Relaxed structures: WMoSe3Te

In WMoSe3Te, one Te atom in 4 was replaced by As, Br or Sb. All runs used one cell of 24 atoms, in which the atoms and the lattice relaxed.

Br substituting for Te in WMoSe3Te (P3m1), 1 in 4, relaxed in rev-vdW-DF2 (VASP):
{"group": "P3m1", "cell": {"a": 6.674, "c": 13.356}, "sites": [["Br", "1a", 0, 0, 0.1094], ["Mo", "1a", 0, 0, 0.7465], ["Mo", "3d", 0.5003, 0.0005, 0.7469], ["Se", "1a", 0, 0, 0.3997], ["Se", "1c", "2/3", "1/3", 0.6215], ["Se", "1c", "2/3", "1/3", 0.8718], ["Se", "3d", 0.0089, 0.5045, 0.379], ["Se", "3d", 0.1665, 0.3331, 0.8713], ["Se", "3d", 0.1671, 0.3341, 0.6221], ["Te", "3d", 0.0028, 0.5014, 0.1184], ["W", "1c", "2/3", "1/3", 0.2602], ["W", "3d", 0.1489, 0.2978, 0.2592]]}

Sb substituting for Te in WMoSe3Te (P3m1), 1 in 4, spin-polarized, relaxed in rev-vdW-DF2 (VASP):
{"group": "P3m1", "cell": {"a": 6.704, "c": 13.301}, "sites": [["Mo", "1a", 0, 0, 0.7451], ["Mo", "3d", 0.5, 0.0001, 0.7447], ["Sb", "1a", 0, 0, 0.107], ["Se", "1a", 0, 0, 0.3905], ["Se", "1c", "2/3", "1/3", 0.6199], ["Se", "1c", "2/3", "1/3", 0.8697], ["Se", "3d", 0.0017, 0.5009, 0.3853], ["Se", "3d", 0.1666, 0.3332, 0.6201], ["Se", "3d", 0.1669, 0.3339, 0.8696], ["Te", "3d", 0.0001, 0.5001, 0.1196], ["W", "1c", "2/3", "1/3", 0.2624], ["W", "3d", 0.1614, 0.3227, 0.2625]]}
